Relaxed structures: La4Y2O9

Biaxial strain was applied to La4Y2O9 in the (100) plane. Positive strain is tensile. Indices refer to the conventional cell of the ordered crystal (C2/m). The atoms and the rest of the lattice relaxed, so that the only stress is the imposed one.

La4Y2O9 (C2/m), -0.75% biaxial strain in the (100) plane, relaxed in r2SCAN (VASP):
{"group": "C2/m", "cell": {"a": 13.806, "b": 3.82, "c": 8.908, "beta": 102.41}, "sites": [["La", "4i", 0.0225, 0, 0.8068], ["La", "4i", 0.1976, 0.5, 0.151], ["O", "2b", 0, 0.5, 0], ["O", "4i", 0.0038, 0.5, 0.3472], ["O", "4i", 0.151, 0, 0.6665], ["O", "4i", 0.1721, 0, 0.9944], ["O", "4i", 0.1829, 0, 0.3515], ["Y", "4i", 0.1393, 0.5, 0.5322]]}

La4Y2O9 (C2/m), -0.75% biaxial strain in the (100) plane, relaxed in PBEsol (Quantum ESPRESSO):
{"group": "C2/m", "cell": {"a": 13.655, "b": 3.802, "c": 8.835, "beta": 102.12}, "sites": [["La", "4i", 0.022, 0, 0.8071], ["La", "4i", 0.1973, 0.5, 0.1512], ["O", "2b", 0, 0.5, 0], ["O", "4i", 0.0032, 0.5, 0.3473], ["O", "4i", 0.151, 0, 0.666], ["O", "4i", 0.172, 0, 0.9939], ["O", "4i", 0.1826, 0, 0.3502], ["Y", "4i", 0.1391, 0.5, 0.5327]]}

La4Y2O9 (C2/m), -1.5% biaxial strain in the (100) plane, relaxed in r2SCAN (VASP):
{"group": "C2/m", "cell": {"a": 13.894, "b": 3.791, "c": 8.841, "beta": 101.74}, "sites": [["La", "4i", 0.0233, 0, 0.8088], ["La", "4i", 0.1985, 0.5, 0.1532], ["O", "2b", 0, 0.5, 0], ["O", "4i", 0.0046, 0.5, 0.3473], ["O", "4i", 0.1509, 0, 0.6672], ["O", "4i", 0.1719, 0, 0.9947], ["O", "4i", 0.1838, 0, 0.353], ["Y", "4i", 0.1388, 0.5, 0.5307]]}

La4Y2O9 (C2/m), -1.5% biaxial strain in the (100) plane, relaxed in PBEsol (Quantum ESPRESSO):
{"group": "C2/m", "cell": {"a": 13.742, "b": 3.774, "c": 8.768, "beta": 101.46}, "sites": [["La", "4i", 0.0228, 0, 0.809], ["La", "4i", 0.1982, 0.5, 0.1534], ["O", "2b", 0, 0.5, 0], ["O", "4i", 0.004, 0.5, 0.3475], ["O", "4i", 0.151, 0, 0.6668], ["O", "4i", 0.1718, 0, 0.9942], ["O", "4i", 0.1834, 0, 0.3518], ["Y", "4i", 0.1387, 0.5, 0.5312]]}

La4Y2O9 (C2/m), -2.25% biaxial strain in the (100) plane, relaxed in r2SCAN (VASP):
{"group": "C2/m", "cell": {"a": 13.992, "b": 3.762, "c": 8.774, "beta": 101.14}, "sites": [["La", "4i", 0.0239, 0, 0.8105], ["La", "4i", 0.1995, 0.5, 0.1551], ["O", "2b", 0, 0.5, 0], ["O", "4i", 0.0054, 0.5, 0.3475], ["O", "4i", 0.1507, 0, 0.6679], ["O", "4i", 0.1717, 0, 0.9947], ["O", "4i", 0.1845, 0, 0.3542], ["Y", "4i", 0.1384, 0.5, 0.5294]]}

La4Y2O9 (C2/m), -2.25% biaxial strain in the (100) plane, relaxed in PBEsol (Quantum ESPRESSO):
{"group": "C2/m", "cell": {"a": 13.837, "b": 3.745, "c": 8.702, "beta": 100.87}, "sites": [["La", "4i", 0.0235, 0, 0.8107], ["La", "4i", 0.199, 0.5, 0.1552], ["O", "2b", 0, 0.5, 0], ["O", "4i", 0.0047, 0.5, 0.3478], ["O", "4i", 0.151, 0, 0.6675], ["O", "4i", 0.1716, 0, 0.9942], ["O", "4i", 0.1841, 0, 0.3532], ["Y", "4i", 0.1382, 0.5, 0.5299]]}

La4Y2O9 (C2/m), -2.25% biaxial strain in the (100) plane, other dimensions held, relaxed in r2SCAN (VASP):
{"group": "C2/m", "cell": {"a": 13.709, "b": 3.762, "c": 8.774, "beta": 102.85}, "sites": [["La", "4i", 0.022, 0, 0.8068], ["La", "4i", 0.1966, 0.5, 0.1514], ["O", "2b", 0, 0.5, 0], ["O", "4i", 0.0028, 0.5, 0.3479], ["O", "4i", 0.1514, 0, 0.667], ["O", "4i", 0.1723, 0, 0.994], ["O", "4i", 0.1814, 0, 0.3527], ["Y", "4i", 0.1398, 0.5, 0.5313]]}

La4Y2O9 (C2/m), -2.25% biaxial strain in the (100) plane, other dimensions held, relaxed in PBEsol (Quantum ESPRESSO):
{"group": "C2/m", "cell": {"a": 13.563, "b": 3.745, "c": 8.701, "beta": 102.53}, "sites": [["La", "4i", 0.0215, 0, 0.8072], ["La", "4i", 0.1964, 0.5, 0.1518], ["O", "2b", 0, 0.5, 0], ["O", "4i", 0.0024, 0.5, 0.348], ["O", "4i", 0.1513, 0, 0.6666], ["O", "4i", 0.1722, 0, 0.9935], ["O", "4i", 0.1812, 0, 0.3518], ["Y", "4i", 0.1396, 0.5, 0.5316]]}
